Computed properties of Pb4CdS5 (I4/m)

This crystal was modelled from Pb4CdTe5 (I4/m; itself made from PbTe by substitution) by replacing Te by S.

The geometry is from HSE06 (our DFT code, 420 eV cutoff) under symmetry constraints. Values from r2SCAN (our DFT code) and the machine-learned potential PET-OMat-S follow a separate relaxation.

Computing times, on virtual CPUs of a shared AMD EPYC server
Method | k-points | One run
HSE06 (our DFT code) | 5×5×5 | 51 s on 4 CPUs
HSE06 (VASP) | 3×3×3 | not given
r2SCAN (our DFT code) | 5×5×5 | 35 s on 1 CPU
TM (VASP) | 5×5×5 | not given
TASK (GPAW) | 5×5×5 | not given
N12-SX (VASP) | 3×3×3 | not given
PET-OMat-S | n/a | under 1 s on 1 CPU
One run is the wall time to compute the 10-atom cell from scratch, at fixed geometry with those k-points, plus any analysis of its bands, orbitals and charges, which differs between methods. Semilocal runs correct the energies, forces and stresses of HSE06 (VASP) for a coarse k-mesh, and a single run's time leaves them out.

Spin-orbit coupling is left out of the properties listed below, though the crystal holds Pb. The formation energy's elemental references include the S8 molecule.

Property | Method and value
Band gap (eV) | HSE06 gives 1.45, r2SCAN gives 1.23
Formation energy (eV/atom) | HSE06 gives −0.574, r2SCAN gives −0.689, PET-OMat-S gives −0.529
Volume per atom (Å³) | HSE06 gives 25.45, r2SCAN gives 25.49, PET-OMat-S gives 25.94
Bulk modulus (GPa) | PET-OMat-S gives 54
Harmonic-mean electron mass (m_e) | r2SCAN gives 0.230
Harmonic-mean hole mass (m_e) | r2SCAN gives 0.36

In HSE06 the gap is indirect. PBEsol in our DFT code disagrees on the band gap, giving 0.74 eV. TASK in the program GPAW disagrees on the band gap, giving 1.85 eV.

At 0 K, PBEsol in our DFT code finds it unstable, with imaginary vibration at the zone centre (down to 38i cm⁻¹).

The crystal is tetragonal (I4/m). Its primitive cell in POSCAR format:
Pb4CdS5
1.0
-4.6344 4.6344 2.9624
4.6344 -4.6344 2.9624
4.6344 4.6344 -2.9624
Cd S Pb
1 5 4
Direct
0.5 0.5 0
0.2227 0.5984 0.8211
0.5984 0.7773 0.3757
0 0 0
0.4016 0.2227 0.6243
0.7773 0.4016 0.1789
0.1037 0.2957 0.3994
0.8963 0.7043 0.6006
0.2957 0.8963 0.1919
0.7043 0.1037 0.8081

Cd has 6 S at 2.73 to 2.96 Å; Pb has 6 S at 2.84 to 3.18 Å.